Relaxed structures: GaPO4

Biaxial strain was applied to GaPO4 in the (0001) plane. Positive strain is tensile. The atoms and the rest of the lattice relaxed, so that the only stress is the imposed one.

GaPO4 (P3121), -1.5% biaxial strain in the (0001) plane, relaxed in PBE (VASP):
{"group": "P3_121", "cell": {"a": 4.935, "c": 11.341}, "sites": [["Ga", "3b", 0, 0.4593, "1/6"], ["O", "6c", 0.0903, 0.6838, 0.773], ["O", "6c", 0.1363, 0.7272, 0.2946], ["P", "3a", 0, 0.4585, "2/3"]]}

GaPO4 (P3121), -0.75% biaxial strain in the (0001) plane, relaxed in PBE (VASP):
{"group": "P3_121", "cell": {"a": 4.972, "c": 11.299}, "sites": [["Ga", "3b", 0, 0.46, "1/6"], ["O", "6c", 0.0934, 0.6861, 0.7728], ["O", "6c", 0.1407, 0.7301, 0.2937], ["P", "3a", 0, 0.4602, "2/3"]]}

GaPO4 (P3121), +0.75% biaxial strain in the (0001) plane, relaxed in PBE (VASP):
{"group": "P3_121", "cell": {"a": 5.047, "c": 11.214}, "sites": [["Ga", "3b", 0, 0.4614, "1/6"], ["O", "6c", 0.0997, 0.6909, 0.7723], ["O", "6c", 0.1496, 0.7361, 0.2917], ["P", "3a", 0, 0.4636, "2/3"]]}

GaPO4 (P3121), +1.5% biaxial strain in the (0001) plane, relaxed in PBE (VASP):
{"group": "P3_121", "cell": {"a": 5.085, "c": 11.17}, "sites": [["Ga", "3b", 0, 0.4622, "1/6"], ["O", "6c", 0.1029, 0.6934, 0.772], ["O", "6c", 0.1541, 0.7392, 0.2907], ["P", "3a", 0, 0.4654, "2/3"]]}

GaPO4 (P3121), +1.5% biaxial strain in the (0001) plane, other dimensions held, relaxed in PBE (VASP):
{"group": "P3_121", "cell": {"a": 5.085, "c": 11.256}, "sites": [["Ga", "3b", 0, 0.4638, "1/6"], ["O", "6c", 0.1051, 0.6954, 0.771], ["O", "6c", 0.1556, 0.7402, 0.29], ["P", "3a", 0, 0.4664, "2/3"]]}
